Trigonal Au2In3Sn from first principles

The starting structure is that of AuIn2 (Fm-3m), with 1/4 of the In replaced by Sn in one ordered arrangement.

PBEsol: plane-wave DFT (VASP), gave the structure
PET-OMAD-S: machine-learned potential, relaxed for itself

Computing times, on virtual CPUs of a shared server
Method | k-points | One run
PBEsol (VASP) | 9×9×9 | 4.5 min on 1 CPU
PET-OMAD-S | n/a | under 1 s on 1 CPU
One run is the wall time to compute the 6-atom cell from scratch, at fixed geometry with those k-points, plus any analysis of its bands, orbitals and charges, which differs between methods.

The density of states is a broadened average over interpolated bands, and can be 20% or more from the value at the Fermi level itself.

Trigonal, R3m (No. 160, hexagonal axes), with a = 4.648 Å, c = 22.768 Å
In 3a (0, 0, 0.3729), 3a (0, 0, 0.6251), 3a (0, 0, 0.8768)
Sn 3a (0, 0, 0.1251)
Au 3a (0, 0, 0.0005), 3a (0, 0, 0.4997)

Method | Formation energy (eV/atom) | Volume per atom (Å³) | Bulk modulus (GPa) | Density of states at E_F (states/eV per atom)
PBEsol | −0.234 | 23.67 | n/a | 0.36
PET-OMAD-S | −0.224 | 23.63 | 68 | n/a

It has no band gap in PBEsol. Local-orbital PBE in the program SIESTA disagrees on the volume per atom, giving 25.70 Å³.

At 0 K, PET-OMAD-S finds no imaginary vibration in a supercell of 48 atoms.